Relaxed structures: MoIr3

The amount of In in MoIr3 was varied, by putting it in place of one Mo atom in cells of 24 and 16 atoms. In each cell the atoms and the lattice relaxed.

In substituting for Mo in MoIr3 (P63/mmc), 16.7% In, relaxed in r2SCAN (VASP):
{"group": "R32", "cell": {"a": 9.568, "c": 13.275}, "sites": [["In", "3a", 0, 0, 0], ["Ir", "9d", 0, 0.5011, 0], ["Ir", "9e", 0, 0.8331, 0.5], ["Ir", "18f", 0.0002, 0.8297, 0.1697], ["Ir", "18f", 0.0057, 0.5022, 0.3326], ["Mo", "6c", 0, 0, 0.3312], ["Mo", "9e", 0, 0.3337, 0.5]]}

In substituting for Mo in MoIr3 (P63/mmc), 16.7% In, relaxed in PBEsol (GPAW):
{"group": "R32", "cell": {"a": 9.506, "c": 13.195}, "sites": [["In", "3b", 0, 0, 0.5], ["Ir", "9d", 0, 0.833, 0], ["Ir", "9e", 0, 0.501, 0.5], ["Ir", "18f", 0.0001, 0.8298, 0.6696], ["Ir", "18f", 0.0056, 0.5023, 0.8327], ["Mo", "6c", 0, 0, 0.1686], ["Mo", "9d", 0, 0.3337, 0]]}

In substituting for Mo in MoIr3 (P63/mmc), 25% In, relaxed in r2SCAN (VASP):
{"group": "P-6m2", "cell": {"a": 5.538, "c": 8.862}, "sites": [["In", "1a", 0, 0, 0], ["Ir", "3j", 0.5008, 0.0016, 0], ["Ir", "3k", 0.0028, 0.5014, 0.5], ["Ir", "6n", 0.3404, 0.1702, 0.2569], ["Mo", "1b", 0, 0, 0.5], ["Mo", "2h", "1/3", "2/3", 0.2469]]}

In substituting for Mo in MoIr3 (P63/mmc), 25% In, relaxed in PBEsol (GPAW):
{"group": "P-6m2", "cell": {"a": 5.502, "c": 8.811}, "sites": [["In", "1a", 0, 0, 0], ["Ir", "3j", 0.5008, 0.0017, 0], ["Ir", "3k", 0.0023, 0.5012, 0.5], ["Ir", "6n", 0.3403, 0.1701, 0.2567], ["Mo", "1b", 0, 0, 0.5], ["Mo", "2h", "1/3", "2/3", 0.2473]]}
